Relaxed structures: Ti6AgAu

In Ti6AgAu, every Ti atom was replaced by V, Zr or Ta. Each began in the structure of Ti6AgAu, and the atoms and the lattice relaxed within its symmetry.

Ti6AgAu (Pm-3), relaxed in PBEsol (VASP):
{"group": "Pm-3", "cell": {"a": 5.051}, "sites": [["Ag", "1a", 0, 0, 0], ["Au", "1b", 0.5, 0.5, 0.5], ["Ti", "6f", 0, 0.5, 0.2513]]}

Ti6AgAu (Pm-3), relaxed in SG4 (VASP):
{"group": "Pm-3", "cell": {"a": 5.058}, "sites": [["Ag", "1a", 0, 0, 0], ["Au", "1b", 0.5, 0.5, 0.5], ["Ti", "6f", 0, 0.5, 0.2514]]}

V6AgAu (Pm-3), relaxed in PBEsol (VASP):
{"group": "Pm-3", "cell": {"a": 4.808}, "sites": [["Ag", "1a", 0, 0, 0], ["Au", "1b", 0.5, 0.5, 0.5], ["V", "6f", 0, 0.5, 0.2531]]}

V6AgAu (Pm-3), relaxed in SG4 (VASP):
{"group": "Pm-3", "cell": {"a": 4.813}, "sites": [["Ag", "1a", 0, 0, 0], ["Au", "1b", 0.5, 0.5, 0.5], ["V", "6f", 0, 0.5, 0.253]]}

Zr6AgAu (Pm-3), relaxed in PBEsol (VASP):
{"group": "Pm-3", "cell": {"a": 5.464}, "sites": [["Ag", "1a", 0, 0, 0], ["Au", "1b", 0.5, 0.5, 0.5], ["Zr", "6f", 0, 0.5, 0.2514]]}

Zr6AgAu (Pm-3), relaxed in SG4 (VASP):
{"group": "Pm-3", "cell": {"a": 5.469}, "sites": [["Ag", "1a", 0, 0, 0], ["Au", "1b", 0.5, 0.5, 0.5], ["Zr", "6f", 0, 0.5, 0.2515]]}

Ta6AgAu (Pm-3), relaxed in r2SCAN (VASP):
{"group": "Pm-3", "cell": {"a": 5.217}, "sites": [["Ag", "1a", 0, 0, 0], ["Au", "1b", 0.5, 0.5, 0.5], ["Ta", "6f", 0, 0.5, 0.2509]]}

Ta6AgAu (Pm-3), relaxed in SG4 (VASP):
{"group": "Pm-3", "cell": {"a": 5.184}, "sites": [["Ag", "1a", 0, 0, 0], ["Au", "1b", 0.5, 0.5, 0.5], ["Ta", "6f", 0, 0.5, 0.251]]}

Zr6AgAu (Pm-3), held on the lattice of Ti6AgAu, relaxed in r2SCAN (VASP):
{"group": "Pm-3", "cell": {"a": 5.104}, "sites": [["Ag", "1a", 0, 0, 0], ["Au", "1b", 0.5, 0.5, 0.5], ["Zr", "6f", 0, 0.5, 0.2501]]}

Zr6AgAu (Pm-3), held on the lattice of Ti6AgAu, relaxed in PBEsol (VASP):
{"group": "Pm-3", "cell": {"a": 5.051}, "sites": [["Ag", "1a", 0, 0, 0], ["Au", "1b", 0.5, 0.5, 0.5], ["Zr", "6f", 0, 0.5, 0.2495]]}

Zr6AgAu (Pm-3), held on the lattice of Ti6AgAu, relaxed in SG4 (VASP):
{"group": "Pm-3", "cell": {"a": 5.058}, "sites": [["Ag", "1a", 0, 0, 0], ["Au", "1b", 0.5, 0.5, 0.5], ["Zr", "6f", 0, 0.5, 0.2497]]}
